Mg6AsP2Br3 (R32)

Mg6AsP2Br3 was built from Mg2PCl (P3m1; itself made from CdS by substitution) by replacing Cl by Br, then replacing 33.3% of the P by As in an ordered pattern.

Method
The geometry is from PBEsol (VASP, 370 eV cutoff) under symmetry constraints. Single-point runs followed with the hybrid HSE06@PBE (GPAW). Values from the machine-learned potential PET-OMAD-S and TPSS (VASP) follow a separate relaxation.

Computing times, on virtual CPUs of a shared server
Method | k-points | One run
PBEsol (VASP) | 4×4×4 | not given
TPSS (VASP) | 4×4×4 | not given
HSE06@PBE (GPAW) | 3×3×3 | 3.2 min on 4 CPUs
PET-OMAD-S | n/a | under 1 s on 1 CPU
One run is the wall time to compute the 12-atom cell from scratch, at fixed geometry with those k-points, plus any analysis of its bands, orbitals and charges, which differs between methods.

The formation energy's elemental references include the Br2 molecule and orthorhombic P.

Structure
Trigonal, R32 (No. 155, hexagonal axes), with a = 7.988 Å, c = 16.094 Å
Mg 6c (0, 0, 0.1704), 3b (0, 0, 1/2), 9d (0, 0.6601, 0)
As 3a (0, 0, 0)
P 6c (0, 0, 0.3336)
Br 9e (0, 0.6694, 1/2)

Properties
Property | PBEsol | HSE06@PBE | PET-OMAD-S | TPSS
Band gap (eV) | 0.68 | 1.51 | n/a | 0.90
Formation energy (eV/atom) | −0.771 | n/a | −0.770 | −0.809
Volume per atom (Å³) | 24.70 | n/a | 24.66 | 25.35
Bulk modulus (GPa) | 45 | n/a | 44 | n/a
Harmonic-mean electron mass (m_e) | 0.216 | n/a | n/a | 0.242
Harmonic-mean hole mass (m_e) | 0.55 | n/a | n/a | 0.60
Shear modulus (GPa) | 13 | n/a | 15 | n/a

In PBEsol the gap is direct in this ordered cell; the valence edge is mainly P p and As p; the conduction edge is mainly Mg s.

Stability
At 0 K, PBEsol finds no imaginary vibration at the zone centre.